Sr4Zn8SnGeSi6 (I-42m)

Sr4Zn8SnGeSi6 was derived from Sr2Zn4GeSi3 (P-4m2) by replacing 50% of the Ge by Sn in an ordered pattern.

Method
The geometry is from r2SCAN (VASP, 500 eV cutoff) under symmetry constraints. Values from PBEsol (GPAW) and the machine-learned potential PET-OMAD-S follow a separate relaxation.

Computing times, on virtual CPUs of a shared Intel Xeon server
Method | k-points | One run
r2SCAN (VASP) | 6×6×6 | not given
r2SCAN (GPAW) | 6×6×6 | 50 min on 8 CPUs
PBEsol (GPAW) | 6×6×6 | 16 min on 8 CPUs
PET-OMAD-S | n/a | under 1 s on 1 CPU
One run is the wall time to compute the 20-atom cell from scratch, at fixed geometry with those k-points, plus any analysis of its bands, orbitals and charges, which differs between methods.

The density of states is a broadened average over interpolated bands, and can be 20% or more from the value at the Fermi level itself.

Structure
data_Sr4Zn8SnGeSi6
_symmetry_space_group_name_H-M 'I-42m'
_symmetry_Int_Tables_number 121
_cell_length_a 6.129
_cell_length_b 6.129
_cell_length_c 21.163
_cell_angle_alpha 90
_cell_angle_beta 90
_cell_angle_gamma 90
loop_
_atom_site_label
_atom_site_fract_x
_atom_site_fract_y
_atom_site_fract_z
Si1 0 0.5 0
Si2 0.2486 0.2486 0.3148
Zn1 0 0.5 0.25
Zn2 0 0 0.2495
Zn3 0.2406 0.2406 0.4296
Sn1 0 0 0
Ge1 0 0 0.5
Sr1 0.249 0.249 0.1293

Properties
Formation energy (eV/atom): r2SCAN gives −0.333, PBEsol gives −0.332, PET-OMAD-S gives −0.339
Volume per atom (Å³): r2SCAN gives 19.88, PBEsol gives 19.39, PET-OMAD-S gives 19.33
Bulk modulus (GPa): PET-OMAD-S gives 66
Density of states within 0.4 eV of E_F (states/eV per atom): r2SCAN gives 0.17, PBEsol gives 0.18

It has no band gap in r2SCAN.

Stability
At 0 K, PET-OMAD-S finds no imaginary vibration in a supercell of 80 atoms.